Crystal record: KBiVO4 (R-3)

The starting structure is that of KNiAsO4 (R-3), with Ni replaced by V, and As replaced by Bi.

Method
VASP relaxed the atoms and the lattice in PBE+U, with PBE PAW potentials (O, K_sv, V_pv, Bi), a 520 eV cutoff, Gaussian smearing of 0.05 eV, U = 3.25 eV on V d and 5×5×5 k-points along the computed cell's own vectors. r2SCAN was run once at that geometry, with no U, from the same starting spins. The spins are collinear and spin–orbit coupling is left out, so no moment has an orbital part. An atom's moment is the part within a sphere round it, so the atoms' moments needn't add up to the cell's. In a test, such moments on V to Ni lay typically 0.2 to 0.4 μB from measured ordered moments. In a test, a search of spin orders like the one below ended with antiparallel spins for three in four known antiferromagnets, and with parallel ones for seven in eight ferromagnets.

Computing times, on virtual CPUs of a shared server
Method | k-points | Work | Runs | Total CPU time
PBE+U (VASP) | 5×5×5 | 1 cell of 14 atoms, relaxed | 12 | 4.2 h
r2SCAN (VASP) | 5×5×5 | 1 cell of 14 atoms, fixed geometry | 1 | 44 min
A total includes any relaxation, mostly from another method's geometry, and further runs for band edges, spin states, other properties or references, whose cells and meshes can differ.

A machine-learned potential finds that the relaxed structure, once disturbed, distorts and gains about 9 meV per atom or more. The PBE+U formation energy is against the pure elements, each relaxed by the same method but with no U on V. It includes the fitted corrections of Wang et al. (2021) that the Materials Project uses: −0.687 eV for each O and −1.700 eV for each V. In a test on known compounds, such values lay typically 0.05 eV per atom from measured enthalpies, and over 0.18 in one case of ten. It doesn't show whether the crystal is stable against other compounds.

Results
Property | Method and value
Net spin moment of the 14-atom cell | PBE+U gives 0.00 μB, r2SCAN gives 0.03 μB
Formation energy | PBE+U gives −1.972 eV/atom
Volume | PBE+U gives 18.80 Å³ per atom

In PBE+U the state given has antiparallel spins that cancel, and a gap at the computed k-points. Its spins started with sizes of 3 μB on V. The crystal was first relaxed from a start with parallel spins, and two other patterns of signs were then tried at that geometry. The lower lay 129 meV per atom of V below the first state, so it was relaxed in its turn and is the one given. The first had parallel spins, with a net moment of 2.00 μB for this cell. An order that wasn't tried may lie lower. The relaxation kept the symmetry of the atoms and their starting spins. Any distortions of under 0.02 Å were then averaged out.

Structure
The crystal is trigonal (R-3). Its 14-atom cell in JSON:
{"lattice_angstrom": [[-5.4032, 0.0, 0.0], [2.7016, -4.6793, 0.0], [2.7016, 1.5598, 10.4128]], "species": ["O", "O", "O", "O", "O", "O", "O", "O", "K", "K", "V", "V", "Bi", "Bi"], "fractional": [[0.7512, 0.8756, 0.6268], [0.2488, 0.1244, 0.3732], [0.6546, 0.6206, 0.1084], [0.4878, 0.034, 0.1084], [0.9256, 0.5462, 0.8916], [0.3454, 0.3794, 0.8916], [0.0744, 0.4538, 0.1084], [0.5122, 0.966, 0.8916], [0.4147, 0.2074, 0.6221], [0.5853, 0.7926, 0.3779], [0.3317, 0.6658, 0.9975], [0.6683, 0.3342, 0.0025], [0.1187, 0.0594, 0.1781], [0.8813, 0.9406, 0.8219]]}

Spin moments in μB, in the same order of atoms:
PBE+U: 0.00 0.00 0.00 0.00 0.00 0.00 0.00 0.00 0.00 0.00 1.03 −1.03 0.00 0.00
r2SCAN: 0.00 0.00 0.00 0.00 0.00 0.00 0.00 0.00 0.00 0.00 0.98 −0.96 0.00 0.00